Relaxed structures: HfZrO4

One point defect at a time was put into HfZrO4: Zr vacancy; Hf vacancy; Zr-on-Hf antisite. The perfect cell has 24 atoms. Its lattice was held, and the atoms relaxed.

A neutral Zr vacancy in HfZrO4 (I41/a), 24-atom cell, spin-polarized, relaxed in PBE (VASP):
23
Lattice="-2.5497 2.5497 -5.2547 2.5497 -2.5497 -5.2547 -5.0994 -5.0994 0" pbc="T T T"
Zr -2.55 -2.55 -10.494
Hf 0 0 -10.418
O -3.798 -3.776 -9.446
O -1.302 -1.323 -9.446
Zr -2.585 -5.125 -7.875
Hf -5.122 -2.599 -7.885
Hf 0.022 -2.5 -7.885
Zr -2.514 0.026 -7.875
O -3.691 -3.69 -6.868
O -1.409 -1.409 -6.868
O -6.408 -3.743 -6.423
O 1.309 -1.356 -6.423
O -1.221 -3.868 -6.295
O -3.879 -1.232 -6.295
Hf -2.55 -2.55 -5.365
O -3.721 -3.809 -4.104
O -1.379 -1.291 -4.104
O -1.349 -3.758 -3.657
O -6.5 -3.694 -3.683
O 1.4 -1.405 -3.683
O -3.751 -1.341 -3.657
O -3.887 -3.903 -1.562
O -1.213 -1.196 -1.562

A neutral Hf vacancy in HfZrO4 (I41/a), 24-atom cell, spin-polarized, relaxed in PBE (VASP):
23
Lattice="-2.5497 2.5497 -5.2547 2.5497 -2.5497 -5.2547 -5.0994 -5.0994 0" pbc="T T T"
O -3.717 -3.685 -9.293
O -1.383 -1.415 -9.293
Zr -2.618 -5.127 -7.92
Zr -2.481 0.027 -7.92
O -3.907 -3.885 -6.784
O -1.193 -1.214 -6.784
O -6.316 -3.846 -6.486
O 1.217 -1.253 -6.486
O -1.335 -3.774 -6.25
O -3.764 -1.326 -6.25
Hf -2.55 -2.55 -5.165
Zr 0 0 -5.184
O -3.809 -3.822 -4.197
O -1.291 -1.277 -4.197
O -3.903 -6.288 -3.744
O -1.196 1.188 -3.744
O -1.359 -3.743 -3.602
O -3.74 -1.356 -3.602
Hf -2.578 -5.164 -2.674
Hf -2.521 0.064 -2.674
O -3.722 -3.737 -1.641
O -1.377 -1.362 -1.641
Zr -2.55 -2.55 -0.07
